Relaxed structures: IrMoO5

Biaxial strain was applied to IrMoO5 in the (001) plane. Positive strain is tensile. Indices refer to the conventional cell of the ordered crystal (Amm2). The atoms and the rest of the lattice relaxed, so that the only stress is the imposed one.

IrMoO5 (Amm2), -1.6% biaxial strain in the (001) plane, relaxed in PBEsol (VASP):
{"group": "Amm2", "cell": {"a": 3.693, "b": 3.845, "c": 12.432}, "sites": [["Ir", "2a", 0, 0, 0.1512], ["Mo", "2a", 0, 0, 0.8529], ["O", "2a", 0, 0, 0.3156], ["O", "2a", 0, 0, 0.6859], ["O", "2a", 0, 0, 0.996], ["O", "2b", 0.5, 0, 0.1515], ["O", "2b", 0.5, 0, 0.847]]}

IrMoO5 (Amm2), -0.8% biaxial strain in the (001) plane, relaxed in PBEsol (VASP):
{"group": "Amm2", "cell": {"a": 3.723, "b": 3.877, "c": 12.386}, "sites": [["Ir", "2a", 0, 0, 0.1514], ["Mo", "2a", 0, 0, 0.8522], ["O", "2a", 0, 0, 0.3165], ["O", "2a", 0, 0, 0.6856], ["O", "2a", 0, 0, 0.9957], ["O", "2b", 0.5, 0, 0.1518], ["O", "2b", 0.5, 0, 0.8468]]}

IrMoO5 (Amm2), +0.8% biaxial strain in the (001) plane, relaxed in PBEsol (VASP):
{"group": "Amm2", "cell": {"a": 3.783, "b": 3.939, "c": 12.3}, "sites": [["Ir", "2a", 0, 0, 0.1519], ["Mo", "2a", 0, 0, 0.8509], ["O", "2a", 0, 0, 0.3181], ["O", "2a", 0, 0, 0.685], ["O", "2a", 0, 0, 0.9954], ["O", "2b", 0.5, 0, 0.1523], ["O", "2b", 0.5, 0, 0.8463]]}

IrMoO5 (Amm2), +1.6% biaxial strain in the (001) plane, other dimensions held, relaxed in PBEsol (VASP):
{"group": "Amm2", "cell": {"a": 3.813, "b": 3.971, "c": 12.342}, "sites": [["Ir", "2a", 0, 0, 0.1521], ["Mo", "2a", 0, 0, 0.8509], ["O", "2a", 0, 0, 0.3177], ["O", "2a", 0, 0, 0.6855], ["O", "2a", 0, 0, 0.9951], ["O", "2b", 0.5, 0, 0.152], ["O", "2b", 0.5, 0, 0.8466]]}
